Relaxed structures: Cr4NiGaC2

A uniaxial stress strained Cr4NiGaC2 along [11-20]. Positive strain is tensile. The atoms and the rest of the lattice relaxed, so that the only stress is the imposed one.

Cr4NiGaC2 (P-6m2), relaxed in LDA (GPAW):
{"group": "P-6m2", "cell": {"a": 2.783, "c": 12.088}, "sites": [["C", "2i", "2/3", "1/3", 0.2445], ["Cr", "2g", 0, 0, 0.3308], ["Cr", "2h", "1/3", "2/3", 0.1578], ["Ga", "1d", "1/3", "2/3", 0.5], ["Ni", "1a", 0, 0, 0]]}

Cr4NiGaC2 (P-6m2), -0.75% uniaxial strain along [11-20], relaxed in r2SCAN (VASP):
{"group": "Amm2", "cell": {"a": 12.268, "b": 2.804, "c": 4.9}, "sites": [["C", "4c", 0.2444, 0, 0.3335], ["Cr", "4c", 0.158, 0, 0.6665], ["Cr", "4c", 0.331, 0, 0.0004], ["Ga", "2b", 0.5, 0, 0.6675], ["Ni", "2a", 0, 0, 0.9983]]}

Cr4NiGaC2 (P-6m2), -0.75% uniaxial strain along [11-20], relaxed in PBEsol (VASP):
{"group": "Amm2", "cell": {"a": 12.238, "b": 2.782, "c": 4.861}, "sites": [["C", "4c", 0.2446, 0, 0.3335], ["Cr", "4c", 0.1584, 0, 0.6664], ["Cr", "4c", 0.3307, 0, 0.0004], ["Ga", "2b", 0.5, 0, 0.6677], ["Ni", "2a", 0, 0, 0.9984]]}

Cr4NiGaC2 (P-6m2), +0.75% uniaxial strain along [11-20], relaxed in r2SCAN (VASP):
{"group": "Amm2", "cell": {"a": 12.21, "b": 2.846, "c": 4.886}, "sites": [["C", "4c", 0.2443, 0, 0.6669], ["Cr", "4c", 0.158, 0, 0.3332], ["Cr", "4c", 0.3307, 0, 0.0004], ["Ga", "2b", 0.5, 0, 0.3341], ["Ni", "2a", 0, 0, 0.9983]]}

Cr4NiGaC2 (P-6m2), +0.75% uniaxial strain along [11-20], relaxed in PBEsol (VASP):
{"group": "Amm2", "cell": {"a": 12.18, "b": 2.824, "c": 4.847}, "sites": [["C", "4c", 0.2445, 0, 0.6668], ["Cr", "4c", 0.1585, 0, 0.3331], ["Cr", "4c", 0.3304, 0, 0.0004], ["Ga", "2b", 0.5, 0, 0.3344], ["Ni", "2a", 0, 0, 0.9984]]}

Cr4NiGaC2 (P-6m2), +1.5% uniaxial strain along [11-20], relaxed in r2SCAN (VASP):
{"group": "Amm2", "cell": {"a": 12.181, "b": 2.867, "c": 4.879}, "sites": [["C", "4c", 0.2442, 0, 0.6671], ["Cr", "4c", 0.1581, 0, 0.333], ["Cr", "4c", 0.3305, 0, 0.0008], ["Ga", "2b", 0.5, 0, 0.3349], ["Ni", "2a", 0, 0, 0.9968]]}

Cr4NiGaC2 (P-6m2), +1.5% uniaxial strain along [11-20], relaxed in PBEsol (VASP):
{"group": "Amm2", "cell": {"a": 12.15, "b": 2.845, "c": 4.84}, "sites": [["C", "4c", 0.2444, 0, 0.6669], ["Cr", "4c", 0.1585, 0, 0.3328], ["Cr", "4c", 0.3302, 0, 0.0007], ["Ga", "2b", 0.5, 0, 0.3354], ["Ni", "2a", 0, 0, 0.9969]]}

Cr4NiGaC2 (P-6m2), +1.5% uniaxial strain along [11-20], relaxed in LDA (GPAW):
{"group": "Amm2", "cell": {"a": 12.026, "b": 2.824, "c": 4.806}, "sites": [["C", "4c", 0.2443, 0, 0.6669], ["Cr", "4c", 0.1579, 0, 0.3328], ["Cr", "4c", 0.3304, 0, 0.0008], ["Ga", "2b", 0.5, 0, 0.3354], ["Ni", "2a", 0, 0, 0.9968]]}

Cr4NiGaC2 (P-6m2), +1.5% uniaxial strain along [11-20], other dimensions held, relaxed in r2SCAN (VASP):
{"group": "Amm2", "cell": {"a": 12.239, "b": 2.867, "c": 4.893}, "sites": [["C", "4c", 0.2442, 0, 0.667], ["Cr", "4c", 0.1583, 0, 0.3331], ["Cr", "4c", 0.3302, 0, 0.0006], ["Ga", "2b", 0.5, 0, 0.3344], ["Ni", "2a", 0, 0, 0.9974]]}

Cr4NiGaC2 (P-6m2), +1.5% uniaxial strain along [11-20], other dimensions held, relaxed in PBEsol (VASP):
{"group": "Amm2", "cell": {"a": 12.208, "b": 2.845, "c": 4.854}, "sites": [["C", "4c", 0.2443, 0, 0.6669], ["Cr", "4c", 0.1587, 0, 0.333], ["Cr", "4c", 0.3298, 0, 0.0006], ["Ga", "2b", 0.5, 0, 0.3349], ["Ni", "2a", 0, 0, 0.9974]]}
